Relaxed structures: TiMoN

Films of TiMoN with (110) faces were cut to different thicknesses. Each has the bulk's composition, and bare surfaces. The in-plane lattice was held at the bulk's, and all atoms relaxed.

The (110) surface of TiMoN (I41md), 4.4 Å film, relaxed in PBEsol (Quantum ESPRESSO):
9
Lattice="5.0081 -0.0011 0 -1.5086 4.7755 0 0 0 15.9625" pbc="T T F"
N 2.642 3.556 6.501
Ti 4.16 2.459 6.578
Mo 1.136 4.757 6.72
Mo 4.937 0.051 7.981
Ti 1.793 2.356 7.981
N 0.095 3.6 7.981
Mo -0.695 2.26 9.242
Ti 2.407 0.067 9.385
N 0.904 1.185 9.462

The (110) surface of TiMoN (I41md), 5.9 Å film, relaxed in PBEsol (Quantum ESPRESSO):
12
Lattice="5.0081 -0.0011 0 -1.5086 4.7755 0 0 0 17.4437" pbc="T T F"
N 2.669 3.583 6.486
Ti 4.155 2.466 6.569
Mo 1.146 4.736 6.744
Ti 1.737 2.316 7.93
Mo 4.96 0.037 7.992
N 0.087 3.572 7.952
N 0.841 1.185 9.492
Mo 4.205 2.425 9.451
Ti 0.983 4.703 9.514
Mo 1.9 2.348 10.699
Ti 4.909 0.078 10.875
N 3.423 1.195 10.958

The (110) surface of TiMoN (I41md), 7.4 Å film, relaxed in PBEsol (Quantum ESPRESSO):
15
Lattice="5.0081 -0.0011 0 -1.5086 4.7755 0 0 0 18.925" pbc="T T F"
Ti 4.179 2.508 6.54
N 2.678 3.585 6.474
Mo 1.155 4.732 6.737
Mo 4.986 0.033 7.991
Ti 1.758 2.344 7.95
N 0.095 3.569 7.974
Ti 2.501 0.002 9.462
N 0.86 1.205 9.462
Mo 4.205 2.422 9.462
Mo 1.71 2.398 10.934
Ti 0.043 0.005 10.975
N 3.383 1.221 10.951
Mo 1.084 4.636 12.188
Ti 4.115 2.422 12.385
N 2.637 3.529 12.451
